Relaxed structures: NpBr3

Films of NpBr3 with (0001) faces were cut to different thicknesses. Each has the bulk's composition, and bare surfaces. The in-plane lattice was held at the bulk's, and all atoms relaxed.

The (0001) surface of NpBr3 (P63/m), 4.4 Å film, spin-polarized, relaxed in PBEsol:
8
Lattice="7.7874 0 0 -3.8937 6.7441 0 0 0 15.1759" pbc="T T F"
Br 2.933 0 6.066
Br -1.466 2.54 6.066
Br 2.427 4.204 6.066
Np 3.894 2.248 7.588
Np 0 4.496 7.588
Br 4.855 0 9.109
Br 1.466 2.54 9.109
Br -2.427 4.204 9.109

The (0001) surface of NpBr3 (P63/m), 8.7 Å film, spin-polarized, relaxed in PBEsol:
16
Lattice="7.7874 0 0 -3.8937 6.7441 0 0 0 19.5278" pbc="T T F"
Br 3.023 0.002 4.577
Br 6.274 2.617 4.577
Br 2.384 4.125 4.577
Np 3.894 2.248 6.15
Np 0 4.496 6.149
Br 4.762 0.002 7.723
Br 1.514 2.619 7.723
Br 5.404 4.123 7.723
Br -1.511 2.621 11.804
Br 2.379 4.125 11.804
Br -0.869 6.742 11.804
Np 3.894 2.248 13.379
Np 0 4.496 13.378
Br 1.51 2.619 14.951
Br -2.38 4.127 14.951
Br 0.87 6.742 14.951
